Relaxed structures: YbPdBi

One point defect at a time was put into YbPdBi: Yb-on-Bi antisite; Pd interstitial; Yb interstitial. The perfect cell has 24 atoms. Its lattice was held, and the atoms relaxed.

YbPdBi (F-43m), relaxed in r2SCAN:
{"group": "F-43m", "cell": {"a": 6.703}, "sites": [["Bi", "4b", 0, 0, 0.5], ["Pd", "4d", 0.25, 0.25, 0.75], ["Yb", "4a", 0, 0, 0]]}

YbPdBi (F-43m), relaxed in PBEsol:
{"group": "F-43m", "cell": {"a": 6.646}, "sites": [["Bi", "4b", 0, 0, 0.5], ["Pd", "4d", 0.25, 0.25, 0.75], ["Yb", "4a", 0, 0, 0]]}

A neutral Yb-on-Bi antisite in YbPdBi (F-43m), 24-atom cell, relaxed in r2SCAN (doubtful):
{"group": "F-43m", "cell": {"a": 13.406}, "sites": [["Bi", "4c", 0.25, 0.25, 0.25], ["Bi", "24f", 0, 0, 0.2481], ["Pd", "16e", 0.1254, 0.1254, 0.1254], ["Pd", "16e", 0.1263, 0.1263, 0.6263], ["Yb", "4a", 0, 0, 0], ["Yb", "4b", 0, 0, 0.5], ["Yb", "4d", 0.25, 0.25, 0.75], ["Yb", "24g", 0.0077, 0.25, 0.25]]}

A neutral Yb-on-Bi antisite in YbPdBi (F-43m), 24-atom cell, relaxed in PBEsol:
{"group": "F-43m", "cell": {"a": 13.292}, "sites": [["Bi", "4c", 0.25, 0.25, 0.25], ["Bi", "24f", 0, 0, 0.2479], ["Pd", "16e", 0.1255, 0.1255, 0.1255], ["Pd", "16e", 0.1256, 0.1256, 0.6256], ["Yb", "4a", 0, 0, 0], ["Yb", "4b", 0, 0, 0.5], ["Yb", "4d", 0.25, 0.25, 0.75], ["Yb", "24g", 0.0066, 0.25, 0.25]]}

A neutral Pd interstitial in YbPdBi (F-43m), 24-atom cell, relaxed in r2SCAN:
{"group": "F-43m", "cell": {"a": 13.406}, "sites": [["Bi", "16e", 0.1251, 0.1251, 0.3749], ["Bi", "16e", 0.1268, 0.1268, 0.8732], ["Pd", "4a", 0, 0, 0], ["Pd", "4c", 0.25, 0.25, 0.25], ["Pd", "4d", 0.25, 0.25, 0.75], ["Pd", "24f", 0, 0, 0.2467], ["Yb", "16e", 0.1229, 0.1229, 0.6229], ["Yb", "16e", 0.1278, 0.1278, 0.1278]]}

A neutral Pd interstitial in YbPdBi (F-43m), 24-atom cell, relaxed in PBEsol:
{"group": "F-43m", "cell": {"a": 13.292}, "sites": [["Bi", "16e", 0.1249, 0.1249, 0.3751], ["Bi", "16e", 0.1267, 0.1267, 0.8733], ["Pd", "4a", 0, 0, 0], ["Pd", "4c", 0.25, 0.25, 0.25], ["Pd", "4d", 0.25, 0.25, 0.75], ["Pd", "24f", 0, 0, 0.2467], ["Yb", "16e", 0.1232, 0.1232, 0.6232], ["Yb", "16e", 0.1278, 0.1278, 0.1278]]}

A neutral Yb interstitial in YbPdBi (F-43m), 24-atom cell, relaxed in r2SCAN:
{"group": "F-43m", "cell": {"a": 13.406}, "sites": [["Bi", "16e", 0.1224, 0.1224, 0.3776], ["Bi", "16e", 0.13, 0.13, 0.87], ["Pd", "4c", 0.25, 0.25, 0.25], ["Pd", "4d", 0.25, 0.25, 0.75], ["Pd", "24f", 0, 0, 0.2416], ["Yb", "4a", 0, 0, 0], ["Yb", "16e", 0.1225, 0.1225, 0.6225], ["Yb", "16e", 0.1329, 0.1329, 0.1329]]}

A neutral Yb interstitial in YbPdBi (F-43m), 24-atom cell, relaxed in PBEsol:
{"group": "F-43m", "cell": {"a": 13.292}, "sites": [["Bi", "16e", 0.1225, 0.1225, 0.3775], ["Bi", "16e", 0.13, 0.13, 0.87], ["Pd", "4c", 0.25, 0.25, 0.25], ["Pd", "4d", 0.25, 0.25, 0.75], ["Pd", "24f", 0, 0, 0.2426], ["Yb", "4a", 0, 0, 0], ["Yb", "16e", 0.1226, 0.1226, 0.6226], ["Yb", "16e", 0.1324, 0.1324, 0.1324]]}
